Relaxed structures: V4Rh4Co

Films of V4Rh4Co with (001) faces were cut to different thicknesses. Each has the bulk's composition, and bare surfaces. Indices refer to the conventional cell of the ordered crystal (I4/mmm). The in-plane lattice was held at the bulk's, and all atoms relaxed.

V4Rh4Co (I4/mmm), relaxed in r2SCAN+rVV10:
{"group": "I4/mmm", "cell": {"a": 8.016, "c": 3.638}, "sites": [["Co", "2a", 0, 0, 0], ["Rh", "8h", 0.1637, 0.1637, 0.5], ["V", "8i", 0, 0.3199, 0]]}

The (001) surface of V4Rh4Co (I4/mmm), 3.6 Å film, relaxed in r2SCAN:
18
Lattice="8.0378 0 0 0 8.0378 0 0 0 14.8232" pbc="T T F"
Rh 1.392 1.392 6.421
Rh 6.646 1.392 6.421
Rh 1.392 6.646 6.421
Rh 6.646 6.646 6.421
V 4.019 1.642 6.744
V 1.642 4.019 6.744
V 6.395 4.019 6.744
V 4.019 6.395 6.744
Co 4.019 4.019 6.754
Co 0 0 8.069
V 2.376 0 8.079
V 5.661 0 8.079
V 0 2.376 8.079
V 0 5.661 8.079
Rh 2.627 2.627 8.403
Rh 5.411 2.627 8.403
Rh 2.627 5.411 8.403
Rh 5.411 5.411 8.403

The (001) surface of V4Rh4Co (I4/mmm), 3.6 Å film, relaxed in PBEsol:
18
Lattice="7.9846 0 0 0 7.9846 0 0 0 14.8232" pbc="T T F"
Rh 1.375 1.375 6.44
Rh 6.609 1.375 6.44
Rh 1.375 6.609 6.44
Rh 6.609 6.609 6.44
V 3.992 1.605 6.73
V 1.605 3.992 6.73
Co 3.992 3.992 6.733
V 6.38 3.992 6.73
V 3.992 6.38 6.73
Co 0 0 8.09
V 2.387 0 8.093
V 5.597 0 8.093
V 0 2.387 8.093
V 0 5.597 8.093
Rh 2.617 2.617 8.383
Rh 5.368 2.617 8.383
Rh 2.617 5.368 8.383
Rh 5.368 5.368 8.383

The (001) surface of V4Rh4Co (I4/mmm), 3.6 Å film, relaxed in r2SCAN+rVV10:
18
Lattice="8.0156 0 0 0 8.0156 0 0 0 14.8232" pbc="T T F"
Rh 1.388 1.388 6.423
Rh 6.628 1.388 6.423
Rh 1.388 6.628 6.423
Rh 6.628 6.628 6.423
V 4.008 1.64 6.732
V 1.64 4.008 6.732
Co 4.008 4.008 6.741
V 6.376 4.008 6.732
V 4.008 6.376 6.732
Co 0 0 8.082
V 2.368 0 8.091
V 5.648 0 8.091
V 0 2.368 8.091
V 0 5.648 8.091
Rh 2.62 2.62 8.4
Rh 5.396 2.62 8.4
Rh 2.62 5.396 8.4
Rh 5.396 5.396 8.4

The (001) surface of V4Rh4Co (I4/mmm), 5.5 Å film, spin-polarized, relaxed in r2SCAN (doubtful):
27
Lattice="8.0378 0 0 0 8.0378 0 0 0 16.6464" pbc="T T F"
Rh 1.34 1.34 6.536
Rh 6.698 1.34 6.536
V 4.019 1.496 6.466
V 1.496 4.019 6.466
V 6.542 4.019 6.466
V 4.019 6.542 6.466
Rh 1.34 6.698 6.536
Rh 6.698 6.698 6.536
Co 4.019 4.019 6.598
Co 0 0 8.323
V 2.583 0 8.323
V 5.455 0 8.323
V 0 2.583 8.323
Rh 2.69 2.69 8.323
Rh 5.347 2.69 8.323
Rh 2.69 5.347 8.323
Rh 5.347 5.347 8.323
V 0 5.455 8.323
Co 4.019 4.019 10.048
Rh 1.34 1.34 10.11
Rh 6.698 1.34 10.11
Rh 1.34 6.698 10.11
Rh 6.698 6.698 10.11
V 4.019 1.496 10.181
V 1.496 4.019 10.181
V 6.542 4.019 10.181
V 4.019 6.542 10.181

The (001) surface of V4Rh4Co (I4/mmm), 5.5 Å film, spin-polarized, relaxed in PBEsol:
27
Lattice="7.9846 0 0 0 7.9846 0 0 0 16.6464" pbc="T T F"
Rh 1.361 1.361 6.55
Rh 6.624 1.361 6.55
V 3.992 1.621 6.467
V 1.621 3.992 6.467
V 6.364 3.992 6.467
V 3.992 6.364 6.467
Rh 1.361 6.624 6.55
Rh 6.624 6.624 6.55
Co 3.992 3.992 6.579
Co 0 0 8.323
V 2.565 0 8.323
V 5.419 0 8.323
V 0 2.565 8.323
Rh 2.681 2.681 8.323
Rh 5.303 2.681 8.323
Rh 2.681 5.303 8.323
Rh 5.303 5.303 8.323
V 0 5.419 8.323
Rh 1.361 1.361 10.097
Rh 6.624 1.361 10.097
Co 3.992 3.992 10.068
Rh 1.361 6.624 10.097
Rh 6.624 6.624 10.097
V 3.992 1.621 10.179
V 1.621 3.992 10.179
V 6.364 3.992 10.179
V 3.992 6.364 10.179

The (001) surface of V4Rh4Co (I4/mmm), 5.5 Å film, spin-polarized, relaxed in r2SCAN+rVV10 (doubtful):
27
Lattice="8.0156 0 0 0 8.0156 0 0 0 16.6464" pbc="T T F"
Rh 1.336 1.336 6.526
Rh 6.679 1.336 6.526
V 4.008 1.414 6.547
V 1.414 4.008 6.547
V 6.602 4.008 6.547
V 4.008 6.602 6.547
Rh 1.336 6.679 6.526
Rh 6.679 6.679 6.526
Co 4.008 4.008 6.613
Co 0 0 8.323
V 2.552 0 8.323
V 5.463 0 8.323
V 0 2.552 8.323
Rh 2.674 2.674 8.323
Rh 5.342 2.674 8.323
Rh 2.674 5.342 8.323
Rh 5.342 5.342 8.323
V 0 5.463 8.323
Co 4.008 4.008 10.034
Rh 1.336 1.336 10.121
Rh 6.679 1.336 10.121
V 4.008 1.414 10.099
V 1.414 4.008 10.099
V 6.602 4.008 10.099
V 4.008 6.602 10.099
Rh 1.336 6.679 10.121
Rh 6.679 6.679 10.121

The (001) surface of V4Rh4Co (I4/mmm), 7.3 Å film, relaxed in r2SCAN:
36
Lattice="8.0378 0 0 0 8.0378 0 0 0 18.4697" pbc="T T F"
Rh 1.398 1.398 6.502
Rh 6.64 1.398 6.502
V 4.019 1.694 6.539
V 1.694 4.019 6.539
V 6.344 4.019 6.539
V 4.019 6.344 6.539
Rh 1.398 6.64 6.502
Rh 6.64 6.64 6.502
Co 4.019 4.019 6.61
V 2.615 0 8.176
V 5.423 0 8.176
V 0 2.615 8.176
V 0 5.423 8.176
Co 0 0 8.269
Rh 2.698 2.698 8.381
Rh 5.34 2.698 8.381
Rh 2.698 5.34 8.381
Rh 5.34 5.34 8.381
Rh 1.321 1.321 10.089
Rh 6.717 1.321 10.089
Rh 1.321 6.717 10.089
Rh 6.717 6.717 10.089
Co 4.019 4.019 10.201
V 4.019 1.404 10.294
V 1.404 4.019 10.294
V 6.634 4.019 10.294
V 4.019 6.634 10.294
Co 0 0 11.859
V 2.325 0 11.931
V 5.713 0 11.931
V 0 2.325 11.931
V 0 5.713 11.931
Rh 2.621 2.621 11.967
Rh 5.417 2.621 11.967
Rh 2.621 5.417 11.967
Rh 5.417 5.417 11.967

The (001) surface of V4Rh4Co (I4/mmm), 7.3 Å film, relaxed in PBEsol:
36
Lattice="7.9846 0 0 0 7.9846 0 0 0 18.4697" pbc="T T F"
Rh 1.385 1.385 6.52
Rh 6.6 1.385 6.52
V 3.992 1.656 6.549
V 1.656 3.992 6.549
V 6.328 3.992 6.549
V 3.992 6.328 6.549
Rh 1.385 6.6 6.52
Rh 6.6 6.6 6.52
Co 3.992 3.992 6.61
V 2.604 0 8.185
V 5.381 0 8.185
V 0 2.604 8.185
V 0 5.381 8.185
Co 0 0 8.271
Rh 2.681 2.681 8.385
Rh 5.304 2.681 8.385
Rh 2.681 5.304 8.385
Rh 5.304 5.304 8.385
Rh 1.311 1.311 10.085
Rh 6.673 1.311 10.085
Rh 1.311 6.673 10.085
Rh 6.673 6.673 10.085
Co 3.992 3.992 10.199
V 3.992 1.388 10.285
V 1.388 3.992 10.285
V 6.596 3.992 10.285
V 3.992 6.596 10.285
Co 0 0 11.859
V 2.336 0 11.92
V 5.648 0 11.92
V 0 2.336 11.92
Rh 2.607 2.607 11.949
Rh 5.377 2.607 11.949
Rh 2.607 5.377 11.949
Rh 5.377 5.377 11.949
V 0 5.648 11.92

The (001) surface of V4Rh4Co (I4/mmm), 7.3 Å film, relaxed in r2SCAN+rVV10:
36
Lattice="8.0156 0 0 0 8.0156 0 0 0 18.4697" pbc="T T F"
Rh 1.393 1.393 6.507
Rh 6.623 1.393 6.507
V 4.008 1.684 6.534
V 1.684 4.008 6.534
V 6.331 4.008 6.534
V 4.008 6.331 6.534
Rh 1.393 6.623 6.507
Rh 6.623 6.623 6.507
Co 4.008 4.008 6.616
V 2.608 0 8.183
V 5.408 0 8.183
V 0 2.608 8.183
V 0 5.408 8.183
Co 0 0 8.274
Rh 2.69 2.69 8.382
Rh 5.325 2.69 8.382
Rh 2.69 5.325 8.382
Rh 5.325 5.325 8.382
Rh 1.317 1.317 10.088
Rh 6.698 1.317 10.088
Rh 1.317 6.698 10.088
Rh 6.698 6.698 10.088
Co 4.008 4.008 10.195
V 4.008 1.4 10.287
V 1.4 4.008 10.287
V 6.615 4.008 10.287
V 4.008 6.615 10.287
Co 0 0 11.854
V 2.324 0 11.936
V 5.692 0 11.936
V 0 2.324 11.936
V 0 5.692 11.936
Rh 2.615 2.615 11.963
Rh 5.4 2.615 11.963
Rh 2.615 5.4 11.963
Rh 5.4 5.4 11.963
